Triclinic Na6NiB4O10 from first principles

The starting structure is that of Li6CuB4O10 (P-1), with Cu replaced by Ni, and Li replaced by Na.

VASP relaxed the atoms and the lattice in PBE+U, with PBE PAW potentials (B, O, Na_pv, Ni_pv), a 520 eV cutoff, Gaussian smearing of 0.05 eV, U = 6.2 eV on Ni d and 6×3×3 k-points along the computed cell's own vectors. r2SCAN was run once at that geometry, with no U, from the same starting spins. The spins are collinear and spin–orbit coupling is left out, so no moment has an orbital part. An atom's moment is the part within a sphere round it, so the atoms' moments needn't add up to the cell's. In a test, such moments on V to Ni lay typically 0.2 to 0.4 μB from measured ordered moments.

Computing times, on virtual CPUs of a shared server
Method | k-points | Work | Runs | Total CPU time
PBE+U (VASP) | 6×3×3 | 1 cell of 21 atoms, relaxed | 3 | 1.8 h
r2SCAN (VASP) | 6×3×3 | 1 cell of 21 atoms, fixed geometry | 1 | 79 min
A total includes any relaxation, mostly from another method's geometry, and further runs for band edges, spin states, other properties or references, whose cells and meshes can differ.

The atoms moved far, or the cell changed much in shape, as it relaxed. So its bonds may not be those of the starting structure. The PBE+U formation energy is against the pure elements, each relaxed by the same method but with no U on Ni. It includes the fitted corrections of Wang et al. (2021) that the Materials Project uses: −0.687 eV for each O and −2.541 eV for each Ni. In a test on known compounds, such values lay typically 0.05 eV per atom from measured enthalpies, and over 0.18 in one case of ten. It doesn't show whether the crystal is stable against other compounds.

Property | Method and value
Net spin moment of the 21-atom cell | PBE+U gives 2.00 μB, r2SCAN gives 2.00 μB
Formation energy | PBE+U gives −2.351 eV/atom
Volume | PBE+U gives 13.27 Å³ per atom

In PBE+U the state given has parallel spins, and a gap at the computed k-points. Its spins started with sizes of 3 μB on Ni. The crystal was relaxed from a start with parallel spins. No other order was tried, so the true one is left open. The relaxation kept the symmetry of the atoms and their starting spins. Any distortions of under 0.02 Å were then averaged out.

The crystal is triclinic (P-1). Its 21-atom cell in extended XYZ format, in Å:
21
Lattice="3.8153 0.3286 0.2931 1.162 7.6051 0.4521 1.0429 2.6009 9.9324" pbc="T T T"
B 2.579 8.054 8.312
B 3.442 2.481 2.365
B 1.178 2.898 6.98
B 4.842 7.637 3.697
O 2.43 8.375 9.64
O 3.59 2.159 1.038
O 4.817 3.841 8.489
O 1.203 6.694 2.188
O 2.585 9.098 7.316
O 3.435 1.436 3.361
O 2.726 6.79 7.826
O 3.294 3.744 2.851
O 1.154 3.573 5.795
O 4.866 6.961 4.882
Na 2.813 7.651 5.573
Na 3.207 2.883 5.105
Na 4.782 5.955 7.097
Na 1.239 4.58 3.58
Na 2.785 5.094 9.425
Na 3.236 5.441 1.253
Ni 0 0 0

Spin moments in μB, in the same order of atoms:
PBE+U: 0.00 0.00 0.00 0.00 0.05 0.05 0.05 0.05 0.00 0.00 0.00 0.00 0.00 0.00 0.00 0.00 0.00 0.00 0.00 0.00 1.76
r2SCAN: 0.00 0.00 0.00 0.00 0.05 0.05 0.09 0.09 0.00 0.00 0.00 0.00 0.01 0.01 0.00 0.00 0.00 0.00 0.00 0.00 1.67